Relaxed structures: Ba3FeBi2O9

One point defect at a time was put into Ba3FeBi2O9: O vacancy (next to 2 Bi); O vacancy (next to 1 Fe); O interstitial. The perfect cell has 30 atoms. Its lattice was held, and the atoms relaxed.

Ba3FeBi2O9 (P-3m1), spin-polarized, relaxed in PBEsol:
{"group": "P-3m1", "cell": {"a": 5.921, "c": 7.281}, "sites": [["Ba", "1a", 0, 0, 0], ["Ba", "2d", "1/3", "2/3", 0.3395], ["Bi", "2d", "1/3", "2/3", 0.8197], ["Fe", "1b", 0, 0, 0.5], ["O", "3e", 0, 0.5, 0], ["O", "6i", 0.152, 0.304, 0.6495]]}

A neutral O vacancy (next to 2 Bi) in Ba3FeBi2O9 (P-3m1), 30-atom cell, spin-polarized, relaxed in r2SCAN:
{"group": "C2/m", "cell": {"a": 10.293, "b": 5.943, "c": 14.612, "beta": 90.0}, "sites": [["Ba", "2a", 0, 0, 0], ["Ba", "2c", 0, 0, 0.5], ["Ba", "4i", 0.1611, 0.5, 0.3304], ["Ba", "4i", 0.1833, 0.5, 0.8256], ["Bi", "4i", 0.1514, 0.5, 0.0854], ["Bi", "4i", 0.1682, 0.5, 0.5894], ["Fe", "4i", 0.0079, 0, 0.75], ["O", "2d", 0, 0.5, 0.5], ["O", "4e", 0.25, 0.25, 0], ["O", "4f", 0.25, 0.25, 0.5], ["O", "4i", 0.1589, 0, 0.3257], ["O", "4i", 0.1954, 0, 0.8256], ["O", "8j", 0.0535, 0.2242, 0.169], ["O", "8j", 0.0825, 0.2327, 0.6718]]}

A neutral O vacancy (next to 2 Bi) in Ba3FeBi2O9 (P-3m1), 30-atom cell, spin-polarized, relaxed in PBEsol:
{"group": "C2/m", "cell": {"a": 10.256, "b": 5.921, "c": 14.562, "beta": 90.0}, "sites": [["Ba", "2a", 0, 0, 0], ["Ba", "2c", 0, 0, 0.5], ["Ba", "4i", 0.1629, 0.5, 0.3295], ["Ba", "4i", 0.1815, 0.5, 0.8265], ["Bi", "4i", 0.1502, 0.5, 0.0844], ["Bi", "4i", 0.1672, 0.5, 0.5898], ["Fe", "4i", 0.0044, 0, 0.7498], ["O", "2d", 0, 0.5, 0.5], ["O", "4e", 0.25, 0.25, 0], ["O", "4f", 0.25, 0.25, 0.5], ["O", "4i", 0.1496, 0, 0.3159], ["O", "4i", 0.1982, 0, 0.8232], ["O", "8j", 0.0478, 0.22, 0.1671], ["O", "8j", 0.078, 0.2209, 0.6771]]}

A neutral O vacancy (next to 1 Fe) in Ba3FeBi2O9 (P-3m1), 30-atom cell, spin-polarized, relaxed in r2SCAN:
29
Lattice="5.9429 0 0 -2.9715 5.1467 0 0 0 14.6122" pbc="T T T"
O 1.368 2.641 0.062
Bi 3.036 1.678 1.337
O 4.752 0.687 2.289
Ba 0.093 3.377 2.402
O 1.644 0.543 2.862
O 3.323 3.452 2.862
Fe -2.935 5.125 3.616
O 0.147 1.428 4.79
O 1.808 4.305 4.79
Ba 2.94 1.733 4.91
Bi -0.054 3.462 5.934
O 2.861 0.063 7.224
O 4.347 2.638 7.224
O 1.327 2.665 7.226
Ba 5.832 0.064 7.402
Bi 2.893 1.761 8.607
O 1.289 0.846 9.8
O 4.458 0.858 9.839
Ba -0.074 3.474 9.781
O 2.883 3.608 9.8
Fe 5.889 0.031 10.912
Ba 2.94 1.734 12.133
O -1.508 4.302 12.074
O 0.002 1.653 12.167
O 1.541 4.319 12.167
Bi -0.019 3.442 13.299
O 2.885 0.018 14.538
O 4.398 2.639 14.538
Ba -2.965 5.143 14.466

A neutral O vacancy (next to 1 Fe) in Ba3FeBi2O9 (P-3m1), 30-atom cell, spin-polarized, relaxed in PBEsol:
29
Lattice="5.9214 0 0 -2.9607 5.128 0 0 0 14.5616" pbc="T T T"
O 1.35 2.639 0.294
Bi 2.991 1.692 1.327
O 4.783 0.657 2.348
Ba 0.06 3.384 2.436
O 1.636 0.53 2.876
O 3.32 3.447 2.876
Fe -2.934 5.113 3.592
O 0.152 1.396 4.757
O 1.827 4.298 4.757
Ba 2.906 1.741 4.906
Bi -0.064 3.456 5.898
O 1.362 2.632 7.141
O 2.885 0.033 7.196
O 4.375 2.613 7.196
Ba 5.804 0.068 7.402
Bi 2.886 1.753 8.566
Ba -0.059 3.453 9.747
O 1.203 0.834 9.77
O 2.84 3.669 9.77
O 4.471 0.838 9.902
Fe 5.891 0.018 10.903
O -1.573 4.327 11.86
O 0.046 1.498 12.046
Ba 2.947 1.717 12.046
O 1.686 4.339 12.046
Bi -0.016 3.428 13.256
Ba -2.956 5.125 14.382
O 2.805 0.097 14.48
O 4.279 2.65 14.48

A neutral O interstitial in Ba3FeBi2O9 (P-3m1), 30-atom cell, spin-polarized, relaxed in r2SCAN:
31
Lattice="5.9429 0 0 -2.9715 5.1467 0 0 0 14.6122" pbc="T T T"
O -1.312 2.756 0.15
Bi 3.105 1.789 1.238
O 1.548 0.405 1.825
O 4.382 0.752 2.597
Ba 0.008 3.389 2.555
O 2.836 3.417 2.637
O 1.148 0.972 3.074
Fe 2.74 5.005 3.841
O 1.359 4.223 4.863
O -0.221 1.512 5.045
Ba 2.907 1.665 4.959
O -1.74 4.178 4.984
Bi -0.137 3.351 6.1
O 1.428 2.559 7.357
O -0.074 5.104 7.365
Ba 2.883 5.097 7.402
O 4.412 2.538 7.457
Bi 2.897 1.681 8.668
O 1.343 0.823 9.849
O 4.455 0.793 9.838
Ba -0.063 3.403 9.811
O 2.96 3.495 9.803
Fe 2.929 5.131 10.945
O 1.563 4.252 12.039
Ba 2.964 1.739 12.106
O -1.555 4.312 12.146
O -0.064 1.647 12.169
Bi 0.049 3.481 13.293
Ba -0.007 0.017 14.396
O 3.199 0.193 14.377
O 1.603 2.668 14.561

A neutral O interstitial in Ba3FeBi2O9 (P-3m1), 30-atom cell, spin-polarized, relaxed in PBEsol (doubtful):
31
Lattice="5.9214 0 0 -2.9607 5.128 0 0 0 14.5616" pbc="T T T"
O 3.121 0.108 0.008
O -1.127 2.516 0.224
Bi 3.123 1.866 1.273
O 1.315 0.826 1.894
O 2.843 3.755 2.322
Ba -0.013 3.619 2.421
O 4.164 0.823 2.85
O 0.9 1.193 3.183
Fe 2.735 4.986 3.9
O 1.518 3.894 4.61
O -1.745 4.155 4.647
Ba 2.88 1.621 5
O -0.381 1.088 5.189
Bi -0.12 3.288 6.046
O 0.074 5.092 7.222
O 1.289 2.4 7.408
O 4.253 2.712 7.393
Ba 2.892 5.022 7.516
Bi 2.907 1.622 8.644
O 4.712 0.842 9.783
Ba -0.037 3.335 9.792
O 1.412 0.498 9.883
O 2.785 3.491 9.937
Fe 2.959 5.084 10.938
O 0.122 1.571 11.975
O 1.498 4.543 11.953
Ba 3.002 1.699 12.061
O -1.721 4.217 12.091
Bi 0.103 3.458 13.253
Ba 0.039 0.027 14.338
O 1.87 2.696 14.311
